Relaxed structures: Bi3Se2S

In Bi3Se2S, every Bi atom was replaced by P, As or Sb. Each began in the structure of Bi3Se2S, and the atoms and the lattice relaxed within its symmetry.

Sb3Se2S (P-3m1), held on the lattice of Bi3Se2S, relaxed in PBEsol (GPAW):
{"group": "P-3m1", "cell": {"a": 4.514, "c": 8.835}, "sites": [["S", "1b", 0, 0, 0.5], ["Sb", "1a", 0, 0, 0], ["Sb", "2d", "1/3", "2/3", 0.354], ["Se", "2d", "1/3", "2/3", 0.8281]]}
